Relaxed structures: HfCoNiSi3

One point defect at a time was put into HfCoNiSi3: Si vacancy (next to 3 Co and 1 Ni); Co interstitial. The perfect cell has 24 atoms. Its lattice was held, and the atoms relaxed.

A neutral Si vacancy (next to 3 Co and 1 Ni) in HfCoNiSi3 (R3m), 24-atom cell, relaxed in r2SCAN:
{"group": "R3m", "cell": {"a": 7.724, "c": 20.108}, "sites": [["Co", "3a", 0, 0, 0.0077], ["Co", "9b", 0.0002, 0.5001, 0.0072], ["Hf", "3a", 0, 0, 0.8828], ["Hf", "9b", 0.1865, 0.373, 0.2093], ["Ni", "3a", 0, 0, 0.4345], ["Ni", "9b", 0.1688, 0.3376, 0.8302], ["Si", "3a", 0, 0, 0.1241], ["Si", "3a", 0, 0, 0.643], ["Si", "9b", 0.1689, 0.3378, 0.7127], ["Si", "9b", 0.1715, 0.343, 0.4531], ["Si", "9b", 0.1731, 0.3461, 0.9652]]}

A neutral Si vacancy (next to 3 Co and 1 Ni) in HfCoNiSi3 (R3m), 24-atom cell, relaxed in PBEsol:
{"group": "R3m", "cell": {"a": 7.71, "c": 20.024}, "sites": [["Co", "3a", 0, 0, 0.0077], ["Co", "9b", 0.0008, 0.5004, 0.0072], ["Hf", "3a", 0, 0, 0.8834], ["Hf", "9b", 0.188, 0.376, 0.2095], ["Ni", "3a", 0, 0, 0.4317], ["Ni", "9b", 0.1692, 0.3383, 0.8309], ["Si", "3a", 0, 0, 0.1248], ["Si", "3a", 0, 0, 0.6434], ["Si", "9b", 0.1695, 0.339, 0.7122], ["Si", "9b", 0.1714, 0.3428, 0.4534], ["Si", "9b", 0.1742, 0.3485, 0.9647]]}

A neutral Si vacancy (next to 3 Co and 1 Ni) in HfCoNiSi3 (R3m), 24-atom cell, relaxed in r2SCAN+rVV10:
{"group": "R3m", "cell": {"a": 7.709, "c": 20.057}, "sites": [["Co", "3a", 0, 0, 0.9923], ["Co", "9b", 0.167, 0.334, 0.3261], ["Hf", "3a", 0, 0, 0.1171], ["Hf", "9b", 0.0403, 0.5201, 0.124], ["Ni", "3a", 0, 0, 0.5666], ["Ni", "9b", 0.0044, 0.5022, 0.5029], ["Si", "3a", 0, 0, 0.3569], ["Si", "3a", 0, 0, 0.8758], ["Si", "9b", 0.0047, 0.5024, 0.6206], ["Si", "9b", 0.0096, 0.5048, 0.8802], ["Si", "9b", 0.0134, 0.5067, 0.3682]]}

A neutral Co interstitial in HfCoNiSi3 (R3m), 24-atom cell, relaxed in r2SCAN:
{"group": "R3m", "cell": {"a": 7.724, "c": 20.108}, "sites": [["Co", "3a", 0, 0, 0.0073], ["Co", "3a", 0, 0, 0.7496], ["Co", "9b", 0.1681, 0.3362, 0.3448], ["Hf", "3a", 0, 0, 0.883], ["Hf", "9b", 0.0151, 0.5075, 0.8832], ["Ni", "3a", 0, 0, 0.5062], ["Ni", "9b", 0.0054, 0.5027, 0.4891], ["Si", "3a", 0, 0, 0.1228], ["Si", "3a", 0, 0, 0.3862], ["Si", "3a", 0, 0, 0.6303], ["Si", "9b", 0.0139, 0.507, 0.1289], ["Si", "9b", 0.1678, 0.3355, 0.9751], ["Si", "9b", 0.171, 0.342, 0.7088]]}

A neutral Co interstitial in HfCoNiSi3 (R3m), 24-atom cell, relaxed in PBEsol:
{"group": "R3m", "cell": {"a": 7.71, "c": 20.024}, "sites": [["Co", "3a", 0, 0, 0.0072], ["Co", "3a", 0, 0, 0.7491], ["Co", "9b", 0.1679, 0.3358, 0.3449], ["Hf", "3a", 0, 0, 0.883], ["Hf", "9b", 0.0162, 0.5081, 0.8835], ["Ni", "3a", 0, 0, 0.5072], ["Ni", "9b", 0.0055, 0.5028, 0.4895], ["Si", "3a", 0, 0, 0.1231], ["Si", "3a", 0, 0, 0.3858], ["Si", "3a", 0, 0, 0.6298], ["Si", "9b", 0.0145, 0.5072, 0.1292], ["Si", "9b", 0.168, 0.336, 0.9742], ["Si", "9b", 0.1708, 0.3417, 0.7087]]}

A neutral Co interstitial in HfCoNiSi3 (R3m), 24-atom cell, relaxed in r2SCAN+rVV10:
{"group": "R3m", "cell": {"a": 7.709, "c": 20.057}, "sites": [["Co", "3a", 0, 0, 0.2504], ["Co", "3a", 0, 0, 0.9928], ["Co", "9b", 0.0029, 0.5015, 0.9886], ["Hf", "3a", 0, 0, 0.1169], ["Hf", "9b", 0.1742, 0.3484, 0.4501], ["Ni", "3a", 0, 0, 0.4937], ["Ni", "9b", 0.1694, 0.3388, 0.844], ["Si", "3a", 0, 0, 0.3698], ["Si", "3a", 0, 0, 0.6139], ["Si", "3a", 0, 0, 0.8772], ["Si", "9b", 0.0022, 0.5011, 0.3584], ["Si", "9b", 0.0088, 0.5044, 0.6245], ["Si", "9b", 0.1737, 0.3474, 0.2045]]}
